Relaxed structures: RuCo

A uniaxial stress strained RuCo along [0001]. Positive strain is tensile. The atoms and the rest of the lattice relaxed, so that the only stress is the imposed one.

RuCo (P3m1), -0.8% uniaxial strain along [0001], spin-polarized, relaxed in PBEsol (VASP):
{"group": "P3m1", "cell": {"a": 2.621, "c": 19.979}, "sites": [["Co", "1b", "1/3", "2/3", 0.052], ["Co", "1b", "1/3", "2/3", 0.2511], ["Co", "1c", "2/3", "1/3", 0.3448], ["Co", "1c", "2/3", "1/3", 0.5439], ["Co", "1c", "2/3", "1/3", 0.9584], ["Ru", "1b", "1/3", "2/3", 0.4443], ["Ru", "1b", "1/3", "2/3", 0.6449], ["Ru", "1b", "1/3", "2/3", 0.8575], ["Ru", "1c", "2/3", "1/3", 0.1516], ["Ru", "1c", "2/3", "1/3", 0.7514]]}

RuCo (P3m1), +0.8% uniaxial strain along [0001], spin-polarized, relaxed in PBEsol (VASP):
{"group": "P3m1", "cell": {"a": 2.612, "c": 20.302}, "sites": [["Co", "1b", "1/3", "2/3", 0.0518], ["Co", "1b", "1/3", "2/3", 0.2511], ["Co", "1c", "2/3", "1/3", 0.3452], ["Co", "1c", "2/3", "1/3", 0.5443], ["Co", "1c", "2/3", "1/3", 0.9579], ["Ru", "1b", "1/3", "2/3", 0.4449], ["Ru", "1b", "1/3", "2/3", 0.6453], ["Ru", "1b", "1/3", "2/3", 0.8568], ["Ru", "1c", "2/3", "1/3", 0.1515], ["Ru", "1c", "2/3", "1/3", 0.7512]]}

RuCo (P3m1), +1.6% uniaxial strain along [0001], spin-polarized, relaxed in PBEsol (VASP):
{"group": "P3m1", "cell": {"a": 2.607, "c": 20.463}, "sites": [["Co", "1b", "1/3", "2/3", 0.0517], ["Co", "1b", "1/3", "2/3", 0.2512], ["Co", "1c", "2/3", "1/3", 0.3454], ["Co", "1c", "2/3", "1/3", 0.5445], ["Co", "1c", "2/3", "1/3", 0.9576], ["Ru", "1b", "1/3", "2/3", 0.4451], ["Ru", "1b", "1/3", "2/3", 0.6455], ["Ru", "1b", "1/3", "2/3", 0.8564], ["Ru", "1c", "2/3", "1/3", 0.1515], ["Ru", "1c", "2/3", "1/3", 0.7511]]}

RuCo (P3m1), +1.6% uniaxial strain along [0001], other dimensions held, spin-polarized, relaxed in PBEsol (VASP):
{"group": "P3m1", "cell": {"a": 2.616, "c": 20.463}, "sites": [["Co", "1b", "1/3", "2/3", 0.0517], ["Co", "1b", "1/3", "2/3", 0.2512], ["Co", "1c", "2/3", "1/3", 0.3455], ["Co", "1c", "2/3", "1/3", 0.5446], ["Co", "1c", "2/3", "1/3", 0.9575], ["Ru", "1b", "1/3", "2/3", 0.4452], ["Ru", "1b", "1/3", "2/3", 0.6455], ["Ru", "1b", "1/3", "2/3", 0.8563], ["Ru", "1c", "2/3", "1/3", 0.1515], ["Ru", "1c", "2/3", "1/3", 0.751]]}
